Crystal record: HfOs4Zn2Ge (P4/mmm)

HfOs4Zn2Ge was derived from HfRu4Zn2Ge (P4/mmm) by replacing Ru by Os.

The geometry is from r2SCAN (our DFT code, 500 eV cutoff) under symmetry constraints. Values from the hybrid HSE06 (our DFT code), PBEsol (our DFT code) and the machine-learned potential MACE-MPA-0 follow a separate relaxation.

Computing times, on virtual CPUs of a shared AMD EPYC server
Method | k-points | One run
r2SCAN (our DFT code) | 9×9×7 | 61 s on 1 CPU
PBEsol (our DFT code) | 9×9×7 | 44 s on 1 CPU
r2SCAN (our DFT code, second run) | 9×9×7 | 38 s on 1 CPU
HSE06 (our DFT code) | 7×7×6 | 95 s on 6 CPUs
MACE-MPA-0 | n/a | under 1 s on 1 CPU
One run is the wall time to compute the 8-atom cell from scratch, at fixed geometry with those k-points, plus any analysis of its bands, orbitals and charges, which differs between methods.

HSE06 tends to make a metal's bands too wide and its moments too large, so a GGA is often nearer to measurement. The density of states is a broadened average over interpolated bands, and can be 20% or more from the value at the Fermi level itself.

data_HfOs4Zn2Ge
_symmetry_space_group_name_H-M 'P4/mmm'
_symmetry_Int_Tables_number 123
_cell_length_a 4.323
_cell_length_b 4.323
_cell_length_c 6.209
_cell_angle_alpha 90
_cell_angle_beta 90
_cell_angle_gamma 90
loop_
_atom_site_label
_atom_site_fract_x
_atom_site_fract_y
_atom_site_fract_z
Zn1 0 0 0.5
Zn2 0.5 0.5 0
Ge1 0.5 0.5 0.5
Os1 0 0.5 0.2708
Hf1 0 0 0

Formation energy (eV/atom): r2SCAN gives 0.013, HSE06 gives 0.012, PBEsol gives 0.042, MACE-MPA-0 gives 0.043
Volume per atom (Å³): r2SCAN gives 14.50, HSE06 gives 14.49, PBEsol gives 14.34, MACE-MPA-0 gives 14.76
Bulk modulus (GPa): r2SCAN gives 245, HSE06 gives 245, PBEsol gives 248, MACE-MPA-0 gives 246
Density of states at E_F (states/eV per atom): r2SCAN gives 0.78, HSE06 gives 0.66, PBEsol gives 0.82
Shear modulus (GPa): r2SCAN gives 107, HSE06 gives 110, PBEsol gives 105, MACE-MPA-0 gives 98
Debye temperature from elasticity (K): r2SCAN gives 350, HSE06 gives 355, PBEsol gives 345, MACE-MPA-0 gives 337

It has no band gap in r2SCAN, and the states at the Fermi level are mainly Os d. It has none in HSE06 either. VdW-DF2 in the program VASP disagrees on the volume per atom, giving 16.05 Å³.

At 0 K, PBEsol finds no imaginary vibration at the zone centre.